Relaxed structures: Mg3O2Se

Films of Mg3O2Se with (11-20) faces were cut to different thicknesses. Each has the bulk's composition, and bare surfaces. Indices refer to the conventional cell of the ordered crystal (P-3m1). The in-plane lattice was held at the bulk's, and all atoms relaxed.

The (11-20) surface of Mg3O2Se (P-3m1), 5.0 Å film, relaxed in PBE (VASP):
18
Lattice="8.2643 0 0 0 5.7298 0 0 0 16.3063" pbc="T T F"
Se 4.132 2.865 5.99
Mg 5.983 0.524 6.537
Mg 2.282 5.205 6.537
O 1.137 1.112 6.751
Mg 0 2.865 6.801
O 7.128 4.618 6.751
Mg 0 0 8.153
Se 4.132 0 8.153
O 6.951 1.809 8.153
Mg 2.512 2.152 8.153
Mg 5.752 3.578 8.153
O 1.313 3.92 8.153
Mg 0 2.865 9.505
O 1.137 1.112 9.555
O 7.128 4.618 9.555
Mg 5.983 0.524 9.77
Mg 2.282 5.205 9.77
Se 4.132 2.865 10.316

The (11-20) surface of Mg3O2Se (P-3m1), 6.6 Å film, relaxed in PBE (VASP):
24
Lattice="8.2643 0 0 0 5.7298 0 0 0 17.9595" pbc="T T F"
Se 4.132 2.865 5.645
Mg 5.943 0.627 6.614
Mg 2.322 5.103 6.614
O 1.211 1.049 6.832
Mg 0 2.865 6.823
O 7.053 4.68 6.832
Mg 2.606 2.205 7.678
Mg 5.658 3.525 7.678
O 6.957 1.859 7.874
O 1.308 3.871 7.874
Mg 0 0 8.062
Se 4.132 0 8.188
Se 4.132 2.865 9.772
Mg 0 2.865 9.898
O 1.308 1.006 10.085
O 6.957 4.724 10.085
Mg 5.658 0.66 10.281
Mg 2.606 5.07 10.281
Mg 0 0 11.136
O 7.053 1.816 11.128
O 1.211 3.914 11.128
Mg 2.322 2.238 11.345
Mg 5.943 3.492 11.345
Se 4.132 0 12.315

The (11-20) surface of Mg3O2Se (P-3m1), 8.3 Å film, relaxed in PBE (VASP):
30
Lattice="8.2643 0 0 0 5.7298 0 0 0 19.6127" pbc="T T F"
Se 4.132 2.865 5.744
Mg 6.038 0.584 6.551
Mg 2.226 5.146 6.551
O 1.12 1.088 6.829
O 7.144 4.642 6.829
Mg 0 2.865 6.943
Mg 2.578 2.134 7.82
Mg 5.686 3.595 7.82
Se 4.132 0 8.018
O 6.944 1.864 8.136
O 1.32 3.866 8.136
Mg 0 0 8.26
Mg 5.923 0.831 9.806
O 1.116 0.91 9.806
Mg 0 2.865 9.806
Se 4.132 2.865 9.806
O 7.148 4.82 9.806
Mg 2.342 4.899 9.806
Mg 0 0 11.353
O 6.944 1.864 11.477
O 1.32 3.866 11.477
Se 4.132 0 11.595
Mg 2.578 2.134 11.793
Mg 5.686 3.595 11.793
Mg 0 2.865 12.67
O 1.12 1.088 12.784
O 7.144 4.642 12.784
Mg 6.038 0.584 13.061
Mg 2.226 5.146 13.061
Se 4.132 2.865 13.869

The (11-20) surface of Mg3O2Se (P-3m1), 9.9 Å film, relaxed in PBE (VASP):
36
Lattice="8.2643 0 0 0 5.7298 0 0 0 21.2659" pbc="T T F"
Se 4.132 2.865 5.581
Mg 6.064 0.573 6.6
Mg 2.2 5.156 6.6
O 1.125 1.101 6.898
O 7.139 4.629 6.898
Mg 0 2.865 6.985
Mg 2.664 2.184 7.645
Mg 5.601 3.545 7.645
Se 4.132 0 8.024
O 6.944 1.836 8.114
O 1.321 3.893 8.114
Mg 0 0 8.329
Se 4.132 2.865 9.679
Mg 5.922 0.946 9.898
Mg 0 2.865 9.875
Mg 2.342 4.784 9.898
O 1.189 0.834 9.987
O 7.075 4.896 9.987
O 7.075 2.031 11.278
O 1.189 3.699 11.278
Mg 0 0 11.391
Mg 2.342 1.919 11.368
Mg 5.922 3.811 11.368
Se 4.132 0 11.587
Mg 0 2.865 12.937
O 1.321 1.028 13.152
Se 4.132 2.865 13.242
O 6.944 4.701 13.152
Mg 5.601 0.68 13.621
Mg 2.664 5.049 13.621
Mg 0 0 14.281
O 7.139 1.764 14.368
O 1.125 3.966 14.368
Mg 2.2 2.291 14.666
Mg 6.064 3.438 14.666
Se 4.132 0 15.685
